Relaxed structures: Ca2CuN2

In Ca2CuN2, one Cu atom in 9 was replaced by Ag or Cd. All runs used one cell of 45 atoms, in which the atoms and the lattice relaxed.

Ca2CuN2 (I4/mmm), relaxed in HSE06 (our DFT code):
{"group": "I4/mmm", "cell": {"a": 3.534, "c": 12.364}, "sites": [["Ca", "4e", 0, 0, 0.3428], ["Cu", "2a", 0, 0, 0], ["N", "4e", 0, 0, 0.1456]]}

Ca2CuN2 (I4/mmm), relaxed in HISS (our DFT code):
{"group": "I4/mmm", "cell": {"a": 3.528, "c": 12.356}, "sites": [["Ca", "4e", 0, 0, 0.3423], ["Cu", "2a", 0, 0, 0], ["N", "4e", 0, 0, 0.145]]}

Ca2CuN2 (I4/mmm), relaxed in optB88-vdW (CP2K):
{"group": "I4/mmm", "cell": {"a": 3.543, "c": 12.408}, "sites": [["Ca", "4e", 0, 0, 0.3437], ["Cu", "2a", 0, 0, 0], ["N", "4e", 0, 0, 0.1475]]}

Ag substituting for Cu in Ca2CuN2 (I4/mmm), 1 in 9, relaxed in r2SCAN (our DFT code):
{"group": "I4/mmm", "cell": {"a": 10.587, "c": 12.39}, "sites": [["Ag", "2a", 0, 0, 0], ["Ca", "4e", 0, 0, 0.3494], ["Ca", "16m", 0.1652, 0.1652, 0.1592], ["Ca", "16n", 0, 0.3337, 0.3439], ["Cu", "8h", 0.1689, 0.1689, 0.5], ["Cu", "8i", 0, 0.3317, 0], ["N", "4e", 0, 0, 0.1629], ["N", "16m", 0.1683, 0.1683, 0.3557], ["N", "16n", 0, 0.3337, 0.1451]]}

Ag substituting for Cu in Ca2CuN2 (I4/mmm), 1 in 9, relaxed in PBEsol (our DFT code):
{"group": "I4/mmm", "cell": {"a": 10.502, "c": 12.303}, "sites": [["Ag", "2a", 0, 0, 0], ["Ca", "4e", 0, 0, 0.3494], ["Ca", "16m", 0.1655, 0.1655, 0.1589], ["Ca", "16n", 0, 0.3337, 0.344], ["Cu", "8h", 0.1688, 0.1688, 0.5], ["Cu", "8i", 0, 0.3316, 0], ["N", "4e", 0, 0, 0.1625], ["N", "16m", 0.1682, 0.1682, 0.3549], ["N", "16n", 0, 0.3337, 0.1458]]}

Ag substituting for Cu in Ca2CuN2 (I4/mmm), 1 in 9, relaxed in HSE06 (our DFT code):
{"group": "I4/mmm", "cell": {"a": 10.604, "c": 12.467}, "sites": [["Ag", "2a", 0, 0, 0], ["Ca", "4e", 0, 0, 0.3484], ["Ca", "16m", 0.1641, 0.1641, 0.1606], ["Ca", "16n", 0, 0.3342, 0.3431], ["Cu", "8h", 0.1693, 0.1693, 0.5], ["Cu", "8i", 0, 0.3315, 0], ["N", "4e", 0, 0, 0.1629], ["N", "16m", 0.1696, 0.1696, 0.356], ["N", "16n", 0, 0.3328, 0.1447]]}

Ag substituting for Cu in Ca2CuN2 (I4/mmm), 1 in 9, relaxed in HISS (our DFT code):
{"group": "I4/mmm", "cell": {"a": 10.597, "c": 12.454}, "sites": [["Ag", "2a", 0, 0, 0], ["Ca", "4e", 0, 0, 0.3481], ["Ca", "16m", 0.163, 0.163, 0.1615], ["Ca", "16n", 0, 0.3334, 0.3427], ["Cu", "8h", 0.1698, 0.1698, 0.5], ["Cu", "8i", 0, 0.3318, 0], ["N", "4e", 0, 0, 0.1638], ["N", "16m", 0.1701, 0.1701, 0.3565], ["N", "16n", 0, 0.3327, 0.1434]]}

Ag substituting for Cu in Ca2CuN2 (I4/mmm), 1 in 9, relaxed in optB88-vdW (CP2K):
{"group": "I4/mmm", "cell": {"a": 10.623, "c": 12.514}, "sites": [["Ag", "2a", 0, 0, 0], ["Ca", "4e", 0, 0, 0.3495], ["Ca", "16m", 0.1653, 0.1653, 0.1593], ["Ca", "16n", 0, 0.3338, 0.3439], ["Cu", "8h", 0.169, 0.169, 0.5], ["Cu", "8i", 0, 0.331, 0], ["N", "4e", 0, 0, 0.1639], ["N", "16m", 0.1682, 0.1682, 0.354], ["N", "16n", 0, 0.3335, 0.1468]]}

Cd substituting for Cu in Ca2CuN2 (I4/mmm), 1 in 9, relaxed in r2SCAN (our DFT code):
{"group": "I4/mmm", "cell": {"a": 10.595, "c": 12.437}, "sites": [["Ca", "4e", 0, 0, 0.3488], ["Ca", "16m", 0.1664, 0.1664, 0.1618], ["Ca", "16n", 0, 0.3341, 0.3444], ["Cd", "2a", 0, 0, 0], ["Cu", "8h", 0.169, 0.169, 0.5], ["Cu", "8i", 0, 0.3293, 0], ["N", "4e", 0, 0, 0.1619], ["N", "16m", 0.1677, 0.1677, 0.3559], ["N", "16n", 0, 0.3329, 0.1449]]}

Cd substituting for Cu in Ca2CuN2 (I4/mmm), 1 in 9, relaxed in PBEsol (our DFT code):
{"group": "I4/mmm", "cell": {"a": 10.513, "c": 12.346}, "sites": [["Ca", "4e", 0, 0, 0.349], ["Ca", "16m", 0.1666, 0.1666, 0.1615], ["Ca", "16n", 0, 0.3341, 0.3444], ["Cd", "2a", 0, 0, 0], ["Cu", "8h", 0.1691, 0.1691, 0.5], ["Cu", "8i", 0, 0.3294, 0], ["N", "4e", 0, 0, 0.1622], ["N", "16m", 0.1675, 0.1675, 0.3552], ["N", "16n", 0, 0.3329, 0.1457]]}

Cd substituting for Cu in Ca2CuN2 (I4/mmm), 1 in 9, relaxed in HSE06 (our DFT code):
{"group": "I4/mmm", "cell": {"a": 10.611, "c": 12.516}, "sites": [["Ca", "4e", 0, 0, 0.348], ["Ca", "16m", 0.1656, 0.1656, 0.1633], ["Ca", "16n", 0, 0.3347, 0.3437], ["Cd", "2a", 0, 0, 0], ["Cu", "8h", 0.1692, 0.1692, 0.5], ["Cu", "8i", 0, 0.3294, 0], ["N", "4e", 0, 0, 0.161], ["N", "16m", 0.1687, 0.1687, 0.3562], ["N", "16n", 0, 0.332, 0.1446]]}

Cd substituting for Cu in Ca2CuN2 (I4/mmm), 1 in 9, relaxed in HISS (our DFT code):
{"group": "I4/mmm", "cell": {"a": 10.599, "c": 12.504}, "sites": [["Ca", "4e", 0, 0, 0.3477], ["Ca", "16m", 0.1651, 0.1651, 0.1642], ["Ca", "16n", 0, 0.3338, 0.3433], ["Cd", "2a", 0, 0, 0], ["Cu", "8h", 0.1693, 0.1693, 0.5], ["Cu", "8i", 0, 0.3297, 0], ["N", "4e", 0, 0, 0.1603], ["N", "16m", 0.1693, 0.1693, 0.3564], ["N", "16n", 0, 0.3316, 0.1432]]}

Cd substituting for Cu in Ca2CuN2 (I4/mmm), 1 in 9, relaxed in optB88-vdW (CP2K):
{"group": "I4/mmm", "cell": {"a": 10.63, "c": 12.565}, "sites": [["Ca", "4e", 0, 0, 0.3493], ["Ca", "16m", 0.1665, 0.1665, 0.1619], ["Ca", "16n", 0, 0.3342, 0.3443], ["Cd", "2a", 0, 0, 0], ["Cu", "8h", 0.1692, 0.1692, 0.5], ["Cu", "8i", 0, 0.3291, 0], ["N", "4e", 0, 0, 0.1632], ["N", "16m", 0.1676, 0.1676, 0.3543], ["N", "16n", 0, 0.3328, 0.1466]]}
